Relaxed structures: Nb6C5

In Nb6C5, one Nb atom in 18 (site 2 of 2) was replaced by Ag or Pb. All runs used one cell of 33 atoms, in which the atoms and the lattice relaxed.

Nb6C5 (C2/m), relaxed in HSE12s:
{"group": "C2/m", "cell": {"a": 5.45, "b": 9.416, "c": 5.436, "beta": 109.69}, "sites": [["C", "2a", 0, 0, 0], ["C", "4g", 0, 0.333, 0], ["C", "4h", 0, 0.1647, 0.5], ["Nb", "4i", 0.2353, 0, 0.7645], ["Nb", "8j", 0.24, 0.1767, 0.2465]]}

Ag substituting for Nb (site 2 of 2) in Nb6C5 (C2/m), 1 in 18, relaxed in PBEsol:
33
Lattice="0.8981 -4.7074 5.1191 0.8931 4.74 5.1501 -7.3061 0.0207 5.1598" pbc="T T T"
Nb 0.007 3.068 3.841
Nb 0.07 -2.984 3.895
Nb -0.175 0.06 3.901
C -1.837 -3.114 5.129
C 0.87 -1.498 5.102
C -1.848 0.037 5.127
C 0.875 1.584 5.104
C -4.576 -1.533 5.156
Nb -3.531 0.02 6.339
Nb -3.726 -3.025 6.412
Nb -0.966 -1.632 6.401
Nb -0.989 1.696 6.405
Nb -3.73 3.099 6.425
Ag -6.155 1.177 6.745
C -5.497 -3.114 7.721
C -0.064 -3.114 7.669
C -2.767 -1.522 7.706
C -2.761 1.608 7.712
C -0.034 3.189 7.702
Nb -1.804 -2.987 9
Nb -4.54 -1.623 9.034
Nb -4.526 1.748 9.026
Nb -1.797 3.09 9.022
Nb -4.724 -4.646 9.095
Nb -1.978 0.039 9.071
C -3.623 -3.086 10.231
C 1.749 0.003 10.212
C -0.948 -1.528 10.267
C -3.695 0.04 10.284
Nb -5.429 0.014 11.472
Nb 0.065 0.056 11.451
Nb -5.579 3.058 11.537
C -4.573 -1.469 12.864

Pb substituting for Nb (site 2 of 2) in Nb6C5 (C2/m), 1 in 18, relaxed in r2SCAN:
33
Lattice="0.8869 -4.7534 5.1626 0.9155 4.8046 5.2046 -7.413 0.0007 5.2198" pbc="T T T"
Nb 0.054 -3.006 3.926
Nb -0.001 3.111 3.923
Nb -0.207 0.042 3.988
C -1.882 -3.156 5.17
C -4.645 -1.551 5.214
C 0.889 -1.542 5.175
C -1.878 0.028 5.19
C 0.874 1.6 5.152
Nb -3.554 0.007 6.4
Nb -3.788 -3.068 6.468
Nb -1.011 -1.67 6.464
Nb -1.007 1.724 6.48
Pb -6.268 1.202 6.837
C -5.588 -3.167 7.803
C -0.131 -3.147 7.756
C -2.821 -1.546 7.785
C -2.799 1.627 7.792
C -0.037 3.234 7.783
Nb -1.853 -3.014 9.095
Nb -4.616 -1.646 9.116
Nb -4.564 1.777 9.148
Nb -1.823 3.124 9.106
Nb -2.024 0.048 9.154
C -3.68 -3.087 10.318
C 1.723 0.009 10.268
C -0.978 -1.548 10.351
C -3.748 0.051 10.379
Nb -0.002 0.037 11.546
Nb -5.491 0.027 11.584
Nb -2.827 -1.565 11.656
Nb -5.671 3.047 11.664
C -4.64 -1.437 12.993
Nb -3.899 0.078 14.344

Pb substituting for Nb (site 2 of 2) in Nb6C5 (C2/m), 1 in 18, relaxed in PBEsol:
33
Lattice="0.8819 -4.7162 5.1249 0.9103 4.7649 5.1647 -7.3503 -0.0003 5.1771" pbc="T T T"
Nb 0.045 -2.997 3.891
Nb -0.001 3.089 3.89
Nb -0.189 0.033 3.952
C 0.888 -1.539 5.146
C -1.86 0.026 5.149
C 0.872 1.585 5.114
C -4.605 -1.537 5.173
Nb -3.75 -3.048 6.415
Nb -1.001 -1.648 6.408
Nb -3.533 0.01 6.358
Nb -0.99 1.701 6.426
Pb -6.22 1.205 6.775
C -5.539 -3.143 7.74
C -0.124 -3.125 7.698
C -2.793 -1.535 7.726
C -2.774 1.612 7.732
C -0.034 3.207 7.723
Nb -1.836 -3.003 9.025
Nb -4.582 -1.625 9.041
Nb -1.811 3.107 9.037
Nb -4.758 -4.69 9.068
Nb -1.994 0.045 9.079
Nb -4.532 1.75 9.077
C -3.648 -3.067 10.241
C 1.717 0.007 10.197
C -0.965 -1.537 10.273
C -3.711 0.05 10.302
C -0.956 1.631 10.294
Nb -5.444 0.032 11.504
Nb 0.001 0.034 11.469
Nb -2.799 -1.555 11.566
Nb -5.613 3.034 11.569
C -4.6 -1.433 12.893

Pb substituting for Nb (site 2 of 2) in Nb6C5 (C2/m), 1 in 18, relaxed in HSE06:
33
Lattice="0.883 -4.7247 5.129 0.9092 4.7715 5.1674 -7.3609 0.0007 5.1824" pbc="T T T"
Nb 0.054 -2.989 3.9
Nb -0.004 3.089 3.9
Nb -0.199 0.043 3.958
C -1.868 -3.136 5.135
C 0.885 -1.538 5.145
C 0.868 1.589 5.119
C -4.611 -1.545 5.174
C -1.863 0.026 5.154
Nb -3.76 -3.05 6.421
Nb -1.004 -1.659 6.419
Nb -3.534 0.005 6.358
Nb -1 1.712 6.435
Pb -6.228 1.203 6.781
C -5.547 -3.151 7.748
C -0.119 -3.128 7.699
C -2.799 -1.539 7.733
C -2.779 1.613 7.737
C -0.036 3.211 7.729
Nb -1.835 -2.999 9.032
Nb -1.81 3.101 9.043
Nb -4.583 -1.638 9.052
Nb -2.007 0.043 9.09
Nb -4.537 1.756 9.08
C -3.656 -3.071 10.249
C 1.719 0.01 10.204
C -0.969 -1.542 10.282
C -3.718 0.049 10.309
Nb -5.449 0.029 11.508
Nb 0.003 0.034 11.468
Nb -2.806 -1.561 11.572
Nb -5.625 3.03 11.582
C -4.609 -1.437 12.9
Nb -3.871 0.072 14.245

Pb substituting for Nb (site 2 of 2) in Nb6C5 (C2/m), 1 in 18, relaxed in HSE12s:
33
Lattice="0.8827 -4.7174 5.1208 0.9072 4.7623 5.1578 -7.3468 0.0012 5.1726" pbc="T T T"
Nb 0.055 -2.985 3.894
Nb -0.198 0.043 3.95
Nb -0.002 3.084 3.893
C -1.864 -3.13 5.127
C 0.884 -1.535 5.134
C -1.859 0.026 5.145
C 0.867 1.586 5.111
C -4.602 -1.543 5.164
Nb -3.526 0.005 6.346
Nb -3.752 -3.045 6.41
Nb -1.001 -1.656 6.408
Nb -0.999 1.709 6.424
Pb -6.216 1.202 6.768
C -5.536 -3.146 7.734
C -0.114 -3.122 7.685
C -2.792 -1.536 7.719
C -2.774 1.609 7.724
C -0.035 3.205 7.715
Nb -1.83 -2.995 9.017
Nb -4.573 -1.638 9.037
Nb -1.806 3.094 9.027
Nb -2.002 0.042 9.075
Nb -4.528 1.752 9.064
C -3.65 -3.068 10.232
C 1.718 0.01 10.188
C -0.967 -1.541 10.265
C -3.711 0.047 10.29
Nb 0.005 0.033 11.447
Nb -5.438 0.027 11.488
Nb -2.801 -1.561 11.552
Nb -5.614 3.025 11.561
C -4.603 -1.439 12.876
Nb -3.862 0.07 14.22
